Relaxed structures: Sc

Films of Sc with (10-11) faces were cut to different thicknesses. Each has the bulk's composition, and bare surfaces. The in-plane lattice was held at the bulk's, and all atoms relaxed.

The (10-11) surface of Sc (P63/mmc), 5.0 Å film, relaxed in r2SCAN (VASP):
4
Lattice="3.3318 0 0 -1.6659 5.9449 0 0 0 15.8908" pbc="T T F"
Sc 0 2.096 6.606
Sc 0 5.317 7.025
Sc 1.666 3.453 8.866
Sc 0 0.729 9.285

The (10-11) surface of Sc (P63/mmc), 5.0 Å film, relaxed in PBEsol (GPAW):
4
Lattice="3.2748 0 0 -1.6374 5.8172 0 0 0 15.8908" pbc="T T F"
Sc 0 2.058 6.618
Sc 0 5.204 7.031
Sc 1.637 3.378 8.86
Sc 0 0.707 9.273
